Trigonal InAu2BiSb2 from first principles

The starting structure is that of AuIn2 (Fm-3m), with 1/2 of the In replaced by Sb and 1/4 of the In replaced by Bi in one ordered arrangement.

The geometry is from PBE (VASP, 450 eV cutoff) under symmetry constraints. Values from the machine-learned potential PET-OMat-S follow a separate relaxation.

Computing times, on virtual CPUs of a shared server
Method | k-points | One run
PBE (VASP) | 9×9×9 | 4.5 min on 1 CPU
PET-OMat-S | n/a | under 1 s on 1 CPU
One run is the wall time to compute the 6-atom cell from scratch, at fixed geometry with those k-points, plus any analysis of its bands, orbitals and charges, which differs between methods.

The density of states is a broadened average over interpolated bands, and can be 20% or more from the value at the Fermi level itself.

The crystal is trigonal, R3m (No. 160, hexagonal axes), with a = 4.640 Å, c = 26.333 Å. Its sites are In 3a (0, 0, 0.1238); Sb 3a (0, 0, 0.3770), 3a (0, 0, 0.8718); Au 3a (0, 0, 0.0087), 3a (0, 0, 0.4973); Bi 3a (0, 0, 0.6214).

At 0 K, PET-OMat-S finds no imaginary vibration in a supercell of 24 atoms.

Method | Formation energy (eV/atom) | Volume per atom (Å³) | Bulk modulus (GPa) | Density of states at E_F (states/eV per atom)
PBE | −0.053 | 27.28 | n/a | 0.43
PET-OMat-S | −0.052 | 27.25 | 60 | n/a

It has no band gap in PBE.